Relaxed structures: TaNbCo4

A uniaxial stress strained TaNbCo4 along [1-100]. Positive strain is tensile. Indices refer to the conventional cell of the ordered crystal (R-3m). On the cubic axes of the simpler crystal in which Nb and Ta aren't told apart, [1-100] is of the type <211>. The atoms and the rest of the lattice relaxed, so that the only stress is the imposed one.

TaNbCo4 (R-3m), -1% uniaxial strain along [1-100], spin-polarized, relaxed in PBEsol (VASP):
{"group": "C2/m", "cell": {"a": 8.046, "b": 4.707, "c": 8.131, "beta": 109.13}, "sites": [["Co", "2b", 0, 0.5, 0], ["Co", "2c", 0, 0, 0.5], ["Co", "4e", 0.25, 0.25, 0], ["Co", "4f", 0.25, 0.25, 0.5], ["Co", "4i", 0.2498, 0, 0.7496], ["Nb", "4i", 0.0617, 0, 0.1863], ["Ta", "4i", 0.0622, 0.5, 0.6878]]}

TaNbCo4 (R-3m), -2% uniaxial strain along [1-100], spin-polarized, relaxed in PBEsol (VASP):
{"group": "C2/m", "cell": {"a": 7.965, "b": 4.723, "c": 8.135, "beta": 108.79}, "sites": [["Co", "2b", 0, 0.5, 0], ["Co", "2c", 0, 0, 0.5], ["Co", "4e", 0.25, 0.25, 0], ["Co", "4f", 0.25, 0.25, 0.5], ["Co", "4i", 0.2498, 0, 0.7496], ["Nb", "4i", 0.0612, 0, 0.1861], ["Ta", "4i", 0.0618, 0.5, 0.6875]]}

TaNbCo4 (R-3m), -3% uniaxial strain along [1-100], spin-polarized, relaxed in PBEsol (VASP):
{"group": "C2/m", "cell": {"a": 7.884, "b": 4.74, "c": 8.139, "beta": 108.44}, "sites": [["Co", "2b", 0, 0.5, 0], ["Co", "2c", 0, 0, 0.5], ["Co", "4e", 0.25, 0.25, 0], ["Co", "4f", 0.25, 0.25, 0.5], ["Co", "4i", 0.2498, 0, 0.7496], ["Nb", "4i", 0.0609, 0, 0.1859], ["Ta", "4i", 0.0614, 0.5, 0.6873]]}

TaNbCo4 (R-3m), -3% uniaxial strain along [1-100], other dimensions held, spin-polarized, relaxed in PBEsol (VASP):
{"group": "C2/m", "cell": {"a": 7.884, "b": 4.692, "c": 8.102, "beta": 108.93}, "sites": [["Co", "2b", 0, 0.5, 0], ["Co", "2c", 0, 0, 0.5], ["Co", "4e", 0.25, 0.25, 0], ["Co", "4f", 0.25, 0.25, 0.5], ["Co", "4i", 0.2498, 0, 0.7496], ["Nb", "4i", 0.0611, 0, 0.186], ["Ta", "4i", 0.0617, 0.5, 0.6874]]}
